Relaxed structures from a DFT study of Pb on Ga's site in Ga2O3 (C2/m)

They can include metastable forms and reference structures, such as a clean host or a free molecule. Learned potentials proposed many of the starting structures, and made any amorphous part.

A periodic cell (Ga63O96Pb, atomic moments summing to 0.9 μB), relaxed in r2SCAN:
160
Lattice="0 -12.1589 0 10.8679 0 5.6456 -2.7772 -6.0795 11.2817" pbc="T T T"
O -0.315 -10.61 1.388
O -0.289 -7.594 1.386
O -0.288 -4.563 1.384
O -0.316 -1.544 1.387
Ga 0.622 -12.156 1.664
Ga 0.72 -9.11 1.673
Ga 0.715 -6.078 1.667
Ga 0.718 -3.045 1.672
O 3.572 -7.554 2.209
O 3.574 -4.603 2.211
O 3.417 -10.333 2.366
O 3.422 -1.826 2.368
O 1.195 -12.159 3.419
O 1.181 -6.079 3.443
O 1.14 -9.109 3.456
O 1.139 -3.048 3.456
Ga 4.046 -7.591 3.978
Ga 4.049 -4.572 3.981
Ga 4.052 -10.58 4.072
Ga 4.053 -1.579 4.074
O 5.024 -12.158 4.158
O 5.073 -9.083 4.324
O 5.054 -6.082 4.279
O 5.071 -3.078 4.33
Ga 0.82 -13.677 4.594
Ga 6.957 -12.159 4.6
Ga 0.819 -10.64 4.592
Ga 6.969 -9.097 4.627
Ga 0.815 -7.594 4.603
Ga 6.958 -6.082 4.609
Ga 0.819 -4.563 4.601
Ga 6.967 -3.064 4.63
O 2.699 -13.674 5.331
O 8.84 -12.158 5.303
O 2.696 -10.642 5.329
O 8.841 -9.109 5.309
O 2.71 -7.604 5.286
O 8.839 -6.081 5.302
O 2.711 -4.552 5.286
O 8.84 -3.051 5.309
O 0.644 -12.158 5.992
O 6.765 -10.647 6.003
O 0.647 -9.119 6
O 6.79 -7.592 6.011
O 0.659 -6.077 5.995
O 6.79 -4.569 6.013
O 0.648 -3.034 6
O 6.767 -1.51 6.004
Ga 2.518 -12.159 6.715
Ga 8.654 -10.633 6.697
Ga 2.526 -9.117 6.701
Ga 8.677 -7.596 6.704
Ga 2.545 -6.078 6.681
Ga 8.677 -4.566 6.704
Ga 2.527 -3.041 6.702
Ga 8.654 -1.526 6.698
O -1.691 -13.669 7.007
O 4.445 -12.155 6.991
O -1.691 -10.638 7.007
O 4.44 -9.118 7.033
O -1.667 -7.587 7.019
O 4.448 -6.075 7.018
O -1.667 -4.562 7.019
O 4.44 -3.032 7.037
Ga -0.693 -15.184 7.295
Ga 5.441 -13.672 7.318
Ga -0.693 -12.153 7.299
Ga 5.44 -10.636 7.317
Ga -0.692 -9.122 7.295
Ga 5.444 -7.595 7.303
Ga -0.659 -6.073 7.316
Ga 5.444 -4.553 7.305
O 2.18 -7.596 7.842
O 2.178 -4.562 7.842
O 2.169 -13.679 7.866
O 8.308 -12.159 7.853
O 2.168 -10.637 7.866
O 8.291 -9.116 7.856
O 8.309 -6.081 7.856
O 8.293 -3.045 7.855
O -0.236 -15.176 9.064
O 5.933 -13.669 9.08
O -0.216 -12.156 9.07
O 5.932 -10.646 9.08
O -0.235 -9.137 9.064
O 5.92 -7.593 9.074
O -0.183 -6.077 9.085
O 5.924 -4.563 9.075
Ga 2.666 -13.681 9.629
Ga 8.773 -12.162 9.628
Ga 2.666 -10.639 9.628
Ga 8.8 -9.127 9.617
Ga 2.664 -7.618 9.611
Ga 8.786 -6.082 9.624
Ga 2.665 -4.54 9.61
Ga 8.801 -3.038 9.617
O 3.675 -15.19 9.911
O 9.784 -13.669 9.91
O 3.662 -12.159 9.902
O 9.783 -10.652 9.909
O 3.672 -9.127 9.913
O 9.777 -7.6 9.921
O 3.635 -6.079 9.917
O 9.778 -4.564 9.921
Ga -0.595 -16.698 10.219
Ga 5.585 -15.193 10.228
Ga -0.59 -13.668 10.229
Ga 5.564 -12.159 10.245
Ga -0.591 -10.645 10.229
Ga 5.584 -9.122 10.227
Ga -0.595 -7.617 10.216
Ga 5.56 -6.078 10.239
O 1.3 -16.564 10.871
O 7.472 -15.184 10.925
O 1.32 -13.653 10.925
O 7.444 -12.158 10.933
O 1.322 -10.663 10.925
O 7.471 -9.133 10.925
O 1.299 -7.749 10.873
O 7.457 -6.079 10.929
O -0.757 -15.17 11.621
O 5.393 -13.677 11.636
O -0.747 -12.156 11.623
O 5.394 -10.637 11.635
O -0.756 -9.145 11.623
O 5.447 -7.631 11.611
O -0.904 -6.08 11.553
O 5.447 -4.526 11.61
Ga 1.157 -15.119 12.31
Ga 7.274 -13.675 12.327
Ga 1.155 -12.158 12.316
Ga 7.275 -10.639 12.326
Ga 1.158 -9.198 12.312
Ga 7.311 -7.598 12.315
Ga 7.311 -4.558 12.316
Pb 1.178 -6.074 12.516
O 3.081 -15.208 12.688
O 3.073 -12.158 12.656
O 3.081 -9.108 12.691
O 3.367 -6.08 12.671
Ga 4.198 -16.656 12.982
Ga 4.07 -13.671 12.955
Ga 4.073 -10.645 12.955
Ga 4.202 -7.662 12.984
O 6.906 -15.201 13.478
O 6.905 -12.157 13.483
O 6.903 -9.114 13.477
O 6.907 -6.079 13.477
O 4.555 -13.673 14.727
O 4.55 -10.646 14.728
O 4.573 -16.694 14.77
O 4.574 -7.626 14.772
Ga 7.373 -15.192 15.256
Ga 7.372 -12.16 15.258
Ga 7.371 -9.127 15.255
Ga 7.384 -6.081 15.257
O 8.369 -16.709 15.52
O 8.371 -13.674 15.54
O 8.37 -10.643 15.539
O 8.369 -7.611 15.519

A periodic cell (Ga31O48Pb, charge +1), relaxed in HSE06:
80
Lattice="7.5168 1.5199 -5.6385 -6.1282 7.5993 -0.0024 4.7396 7.5993 5.6432" pbc="T T T"
O 3.427 6.081 -5.285
Ga 5.295 3.014 -4.607
Ga 5.325 5.989 -4.605
O 7.202 3.049 -4.273
O 1.068 7.574 -4.264
Ga 8.219 4.548 -3.979
Ga 2.085 6.07 -3.988
Ga 1.998 9.11 -3.97
O 4.958 1.501 -3.45
O 4.955 4.519 -3.434
O 4.933 7.449 -3.356
O 2.545 3.051 -2.215
O 2.525 6.085 -2.209
O 8.704 7.581 -2.175
O 2.555 9.109 -2.224
O 2.553 12.149 -2.21
Ga 5.442 4.54 -1.67
Ga -0.675 6.065 -1.701
Ga -0.683 9.124 -1.698
Ga 5.455 7.562 -1.582
Ga 5.453 10.672 -1.586
O 6.417 9.117 -1.455
O 0.29 4.55 -1.376
O 6.436 6.049 -1.353
O 0.305 10.627 -1.385
O 6.429 12.189 -1.358
O 0.268 7.597 -1.346
Ga 2.16 1.553 -1.081
Ga 2.202 4.568 -1.059
Ga 2.2 7.599 -1.052
Ga 2.214 10.635 -1.058
Ga 8.338 6.057 -1.034
Ga 8.334 9.114 -1.048
O 4.104 4.573 -0.369
O -2.04 6.004 -0.401
O 10.216 9.115 -0.356
O -2.043 9.195 -0.401
O 4.088 13.666 -0.357
O 4.093 7.602 -0.343
O 4.097 10.638 -0.343
O 2.063 6.069 0.342
O -4.193 7.597 0.331
O 2.062 9.13 0.335
O 8.15 10.631 0.35
O 2.037 3.041 0.352
O 8.153 7.601 0.355
O 2.038 12.149 0.355
Ga 3.942 6.109 1.044
Ga -2.195 10.729 1.024
Ga 3.908 15.181 1.028
Pb -2.181 7.598 1.086
Ga 3.937 9.126 1.053
Ga 3.918 12.154 1.051
O -0.28 4.562 1.384
O 5.843 6.093 1.385
O -0.121 7.597 1.414
O 5.847 9.117 1.356
O -0.284 10.634 1.373
O 5.827 12.155 1.376
Ga 0.698 12.167 1.647
Ga 0.799 6.023 1.688
Ga 6.843 7.606 1.677
Ga 0.796 9.174 1.681
Ga 6.823 10.643 1.658
O 3.57 4.6 2.201
O 3.556 7.614 2.202
O 3.559 10.637 2.205
O 3.553 13.672 2.195
O -2.585 9.266 2.277
O 1.155 12.152 3.423
O 1.183 9.131 3.458
O 1.159 15.205 3.455
Ga 4.022 7.604 3.972
Ga 4.027 10.643 3.972
Ga -2.105 12.168 3.974
O 5.011 9.124 4.25
O -1.119 13.685 4.258
Ga 0.812 10.645 4.598
Ga 0.773 13.652 4.554
O 2.7 10.629 5.284

A periodic cell (Ga31O48Pb, net moment 1 μB), relaxed in HSE06:
80
Lattice="7.5168 1.5199 -5.6385 -6.1282 7.5993 -0.0024 4.7396 7.5993 5.6432" pbc="T T T"
O 3.414 6.048 -5.295
Ga 5.306 2.998 -4.614
Ga 5.329 5.982 -4.612
O 7.212 3.045 -4.278
O 1.074 7.561 -4.278
Ga 8.229 4.544 -3.98
Ga 2.092 6.06 -3.991
Ga 2.011 9.101 -4
O 4.973 1.49 -3.458
O 4.966 4.485 -3.443
O 4.837 7.297 -3.299
O 2.527 3.045 -2.23
O 2.495 6.07 -2.208
O 8.711 7.57 -2.166
O 2.557 9.097 -2.244
O 2.525 12.151 -2.202
Ga 5.454 4.532 -1.683
Ga -0.699 6.057 -1.689
Ga -0.704 9.125 -1.689
Ga 5.443 7.535 -1.591
Ga 5.444 10.687 -1.601
O 6.401 9.11 -1.5
O 0.285 4.545 -1.382
O 0.259 7.593 -1.373
O 0.315 10.617 -1.39
O 6.445 6.037 -1.324
O 6.439 12.188 -1.344
Ga 2.178 1.533 -1.071
Ga 2.197 4.554 -1.064
Ga 2.185 7.591 -1.062
Ga 8.333 9.112 -1.059
Ga 2.22 10.625 -1.071
Ga 8.341 6.053 -1.028
O 4.115 4.577 -0.384
O -2.059 5.925 -0.426
O 10.227 9.104 -0.364
O -2.061 9.262 -0.433
O 4.096 13.656 -0.368
O 4.09 7.603 -0.343
O 4.102 10.639 -0.341
O 2.018 3.06 0.334
O 2.08 6.054 0.326
O -4.252 7.59 0.259
O 8.16 7.6 0.349
O 2.081 9.143 0.315
O 8.149 10.608 0.342
O 2.043 12.146 0.36
Ga 3.947 6.11 1.028
Ga 3.942 9.122 1.043
Ga -2.195 10.721 1.004
Ga 3.92 12.148 1.05
Ga 3.919 15.172 1.027
Pb -2.181 7.594 1.199
O 5.851 9.107 1.328
O -0.271 4.562 1.396
O 5.847 6.093 1.378
O -0.006 7.594 1.38
O -0.276 10.625 1.374
O 5.826 12.146 1.371
Ga 6.822 10.635 1.648
Ga 0.695 12.162 1.643
Ga 0.829 6.016 1.688
Ga 6.85 7.601 1.669
Ga 0.824 9.173 1.678
O 3.576 4.617 2.182
O 3.558 7.615 2.197
O 3.561 10.629 2.202
O 3.562 13.665 2.188
O -2.685 9.406 2.329
O 1.147 12.144 3.413
O 1.185 15.199 3.432
O 1.19 9.135 3.463
Ga 4.039 7.596 3.966
Ga 4.031 10.637 3.971
Ga -2.098 12.157 3.953
O 5.02 9.121 4.22
O -1.11 13.671 4.229
Ga 0.816 10.647 4.598
Ga 0.793 13.657 4.564
O 2.706 10.605 5.283

A periodic cell (Ga31O48Pb, charge -1), relaxed in HSE06:
80
Lattice="7.5168 1.5199 -5.6385 -6.1282 7.5993 -0.0024 4.7396 7.5993 5.6432" pbc="T T T"
O 3.407 6.027 -5.3
Ga 5.322 2.985 -4.62
Ga 5.332 5.984 -4.6
O 7.228 3.045 -4.278
O 1.084 7.557 -4.282
Ga 8.245 4.544 -3.971
Ga 2.107 6.06 -3.986
Ga 2.032 9.097 -4.019
O 4.987 1.482 -3.462
O 4.979 4.444 -3.449
O 4.748 7.14 -3.236
O 2.555 9.093 -2.251
O 2.51 3.044 -2.239
O 2.44 6.062 -2.197
O 8.717 7.567 -2.151
O 2.474 12.164 -2.182
Ga 5.463 4.541 -1.691
Ga -0.71 6.054 -1.677
Ga -0.72 9.136 -1.681
Ga 5.426 7.522 -1.613
Ga 5.431 10.704 -1.627
O 6.386 9.112 -1.509
O 0.277 4.542 -1.381
O 0.244 7.6 -1.377
O 0.317 10.619 -1.383
O 6.447 6.042 -1.29
O 6.451 12.187 -1.332
Ga 2.185 1.522 -1.066
Ga 2.192 4.545 -1.063
Ga 2.169 7.59 -1.059
Ga 8.328 9.116 -1.066
Ga 2.222 10.625 -1.076
Ga 8.336 6.058 -1.011
O -2.078 9.316 -0.456
O 4.122 4.587 -0.393
O -2.07 5.869 -0.447
O 10.238 9.099 -0.368
O 4.101 13.65 -0.373
O 4.087 7.612 -0.342
O 4.107 10.647 -0.339
O -4.31 7.586 0.194
O 2.003 3.076 0.321
O 2.093 6.044 0.316
O 2.095 9.165 0.302
O 8.151 10.592 0.34
O 8.17 7.604 0.353
O 2.047 12.151 0.375
Ga 3.954 6.121 1.011
Ga 3.948 9.128 1.033
Ga -2.203 10.721 1.007
Ga 3.926 12.149 1.048
Ga 3.934 15.168 1.029
Pb -2.175 7.59 1.289
O 5.856 9.106 1.319
O -0.259 4.566 1.41
O 5.851 6.098 1.377
O 0.101 7.594 1.369
O -0.274 10.619 1.381
O 5.831 12.147 1.366
Ga 6.823 10.635 1.64
Ga 0.688 12.161 1.643
Ga 0.859 6.014 1.694
Ga 6.855 7.603 1.665
Ga 0.849 9.177 1.681
O 3.577 4.655 2.168
O 3.563 7.625 2.193
O 3.564 10.63 2.2
O 3.576 13.664 2.187
O -2.781 9.567 2.389
O 1.141 12.142 3.407
O 1.205 15.198 3.416
O 1.202 9.144 3.473
Ga -2.097 12.142 3.934
Ga 4.055 7.588 3.963
Ga 4.027 10.638 3.973
O 5.02 9.124 4.198
O -1.108 13.655 4.208
Ga 0.82 10.653 4.604
Ga 0.804 13.662 4.574
O 2.71 10.592 5.289

A periodic cell (Ga31O48Pb, charge +1), relaxed in DD-RSH-CAM:
80
Lattice="7.5168 1.5199 -5.6385 -6.1282 7.5993 -0.0024 4.7396 7.5993 5.6432" pbc="T T T"
O 3.433 6.08 -5.275
Ga 5.305 3.015 -4.613
Ga 5.331 5.989 -4.61
O 7.211 3.047 -4.282
O 1.076 7.575 -4.276
Ga 8.214 4.547 -3.98
Ga 2.08 6.071 -3.989
Ga 1.995 9.11 -3.97
O 5.002 1.502 -3.455
O 4.996 4.519 -3.438
O 4.979 7.459 -3.367
O 2.506 3.052 -2.211
O 2.488 6.085 -2.203
O 8.665 7.581 -2.173
O 2.512 9.109 -2.216
O 2.516 12.147 -2.205
Ga 5.447 4.543 -1.667
Ga -0.669 6.064 -1.7
Ga -0.676 9.125 -1.697
Ga 5.457 7.564 -1.585
Ga 5.455 10.67 -1.589
O 0.283 4.55 -1.367
O 6.41 9.117 -1.435
O 0.297 10.628 -1.375
O 6.429 6.051 -1.343
O 0.26 7.597 -1.337
O 6.421 12.186 -1.349
Ga 2.15 1.554 -1.078
Ga 2.195 4.569 -1.052
Ga 8.331 6.058 -1.029
Ga 2.193 7.598 -1.044
Ga 8.329 9.114 -1.04
Ga 2.205 10.635 -1.049
O 4.097 4.569 -0.378
O -2.047 6.011 -0.411
O 4.088 7.599 -0.353
O 10.21 9.116 -0.366
O -2.049 9.188 -0.411
O 4.09 10.638 -0.354
O 4.081 13.668 -0.369
O -4.185 7.597 0.343
O 2.067 9.129 0.349
O 2.044 3.04 0.362
O 2.068 6.069 0.356
O 8.162 7.6 0.367
O 8.159 10.631 0.362
O 2.045 12.151 0.365
Ga 3.948 6.108 1.039
Ga 3.944 9.126 1.046
Ga -2.189 10.729 1.019
Ga 3.926 12.154 1.043
Ga 3.917 15.182 1.022
Pb -2.175 7.598 1.069
O -0.274 4.56 1.373
O 5.849 6.093 1.376
O -0.126 7.597 1.411
O 5.853 9.118 1.35
O -0.277 10.636 1.364
O 5.836 12.156 1.367
Ga 0.694 12.167 1.646
Ga 0.788 6.025 1.687
Ga 6.836 7.606 1.673
Ga 0.786 9.171 1.681
Ga 6.819 10.643 1.656
O 3.611 4.599 2.197
O 3.596 7.614 2.198
O 3.599 10.638 2.2
O 3.595 13.672 2.19
O -2.539 9.256 2.266
O 1.116 12.152 3.427
O 1.144 9.13 3.461
O 1.118 15.205 3.457
Ga 4.028 7.604 3.973
Ga 4.032 10.643 3.973
Ga -2.099 12.167 3.976
O 5.004 9.124 4.261
O -1.126 13.684 4.266
Ga 0.804 10.644 4.603
Ga 0.764 13.65 4.558
O 2.693 10.633 5.274

A periodic cell (Ga31O48Pb, net moment 1 μB), relaxed in DD-RSH-CAM:
80
Lattice="7.5168 1.5199 -5.6385 -6.1282 7.5993 -0.0024 4.7396 7.5993 5.6432" pbc="T T T"
O 3.418 6.045 -5.285
Ga 5.314 2.999 -4.62
Ga 5.332 5.979 -4.618
O 7.219 3.044 -4.288
O 1.08 7.561 -4.288
Ga 8.224 4.543 -3.982
Ga 2.085 6.06 -3.991
Ga 2.005 9.1 -4.002
O 5.015 1.491 -3.463
O 5.007 4.485 -3.446
O 4.887 7.307 -3.309
O 2.487 3.048 -2.227
O 2.465 6.072 -2.205
O 8.675 7.569 -2.164
O 2.513 9.096 -2.237
O 2.497 12.146 -2.2
Ga 5.459 4.534 -1.679
Ga -0.695 6.055 -1.69
Ga -0.698 9.127 -1.689
Ga 5.447 7.535 -1.588
Ga 5.446 10.684 -1.599
O 6.394 9.11 -1.472
O 0.279 4.546 -1.374
O 0.25 7.592 -1.358
O 0.309 10.619 -1.381
O 6.441 6.037 -1.316
O 6.431 12.185 -1.332
Ga 2.169 1.537 -1.071
Ga 2.19 4.556 -1.057
Ga 2.179 7.59 -1.054
Ga 8.329 9.111 -1.051
Ga 2.212 10.623 -1.063
Ga 8.337 6.051 -1.025
O 4.107 4.575 -0.392
O -2.069 5.921 -0.442
O 4.085 7.599 -0.35
O 10.221 9.106 -0.374
O -2.07 9.265 -0.45
O 4.094 10.639 -0.351
O 4.089 13.658 -0.379
O 2.025 3.062 0.344
O 2.085 6.053 0.339
O -4.25 7.589 0.265
O 2.086 9.143 0.329
O 8.17 7.598 0.36
O 8.158 10.607 0.356
O 2.051 12.149 0.369
Ga 3.952 6.109 1.024
Ga 3.947 9.123 1.036
Ga -2.189 10.722 0.998
Ga 3.927 12.147 1.042
Ga 3.926 15.172 1.022
Pb -2.177 7.596 1.177
O 5.855 9.109 1.326
O -0.263 4.56 1.384
O 5.853 6.093 1.366
O -0.009 7.594 1.394
O -0.267 10.628 1.361
O 5.833 12.146 1.362
Ga 6.817 10.635 1.646
Ga 0.691 12.164 1.64
Ga 0.821 6.017 1.688
Ga 6.843 7.601 1.662
Ga 0.816 9.172 1.679
O 3.618 4.616 2.179
O 3.597 7.616 2.193
O 3.6 10.63 2.198
O 3.602 13.663 2.183
O -2.635 9.396 2.319
O 1.106 12.144 3.416
O 1.143 15.201 3.43
O 1.153 9.135 3.467
Ga 4.044 7.597 3.968
Ga 4.035 10.638 3.973
Ga -2.09 12.156 3.956
O 5.011 9.122 4.234
O -1.118 13.671 4.239
Ga 0.807 10.647 4.605
Ga 0.783 13.656 4.565
O 2.698 10.607 5.273

A periodic cell (Ga31O48Pb, charge -1), relaxed in DD-RSH-CAM:
80
Lattice="7.5168 1.5199 -5.6385 -6.1282 7.5993 -0.0024 4.7396 7.5993 5.6432" pbc="T T T"
O 3.409 6.022 -5.29
Ga 5.329 2.985 -4.626
Ga 5.332 5.977 -4.603
O 7.233 3.043 -4.287
O 1.087 7.555 -4.291
Ga 8.24 4.541 -3.973
Ga 2.097 6.059 -3.986
Ga 2.022 9.096 -4.024
O 5.027 1.482 -3.466
O 5.021 4.442 -3.451
O 4.796 7.145 -3.24
O 2.471 3.05 -2.238
O 2.421 6.066 -2.196
O 2.51 9.091 -2.247
O 2.46 12.154 -2.184
O 8.682 7.564 -2.149
Ga 5.468 4.542 -1.687
Ga -0.709 6.05 -1.678
Ga -0.713 9.138 -1.681
Ga 5.431 7.518 -1.604
Ga 5.434 10.704 -1.62
O 6.378 9.111 -1.488
O 0.273 4.544 -1.373
O 0.233 7.597 -1.359
O 0.313 10.62 -1.376
O 6.448 6.038 -1.282
O 6.444 12.187 -1.315
Ga 2.175 1.527 -1.067
Ga 2.186 4.549 -1.055
Ga 2.164 7.588 -1.053
Ga 8.325 9.115 -1.059
Ga 2.215 10.621 -1.069
Ga 8.334 6.053 -1.011
O -2.083 5.856 -0.468
O -2.088 9.33 -0.479
O 4.115 4.588 -0.401
O 10.232 9.101 -0.377
O 4.095 13.651 -0.384
O 4.082 7.608 -0.346
O 4.099 10.647 -0.346
O -4.314 7.586 0.194
O 2.009 3.081 0.33
O 2.1 6.043 0.327
O 2.103 9.167 0.314
O 8.179 7.602 0.362
O 8.159 10.589 0.353
O 2.055 12.154 0.382
Ga 3.958 6.122 1.008
Ga 3.952 9.128 1.027
Ga -2.2 10.727 1.002
Ga 3.931 12.147 1.041
Ga 3.938 15.167 1.023
Pb -2.165 7.589 1.266
O 5.858 9.109 1.316
O -0.25 4.562 1.398
O 5.857 6.1 1.364
O 0.109 7.595 1.389
O -0.262 10.622 1.366
O 5.835 12.146 1.359
Ga 6.817 10.635 1.638
Ga 0.685 12.164 1.638
Ga 0.854 6.013 1.694
Ga 6.849 7.604 1.657
Ga 0.846 9.179 1.683
O 3.621 4.657 2.166
O 3.599 7.627 2.191
O 3.601 10.632 2.199
O 3.612 13.662 2.181
O -2.733 9.562 2.384
O 1.097 12.141 3.408
O 1.164 15.201 3.412
O 1.164 9.146 3.478
Ga -2.088 12.142 3.937
Ga 4.059 7.591 3.965
Ga 4.032 10.64 3.976
O 5.01 9.127 4.215
O -1.118 13.658 4.219
Ga 0.811 10.655 4.611
Ga 0.791 13.661 4.573
O 2.7 10.593 5.28
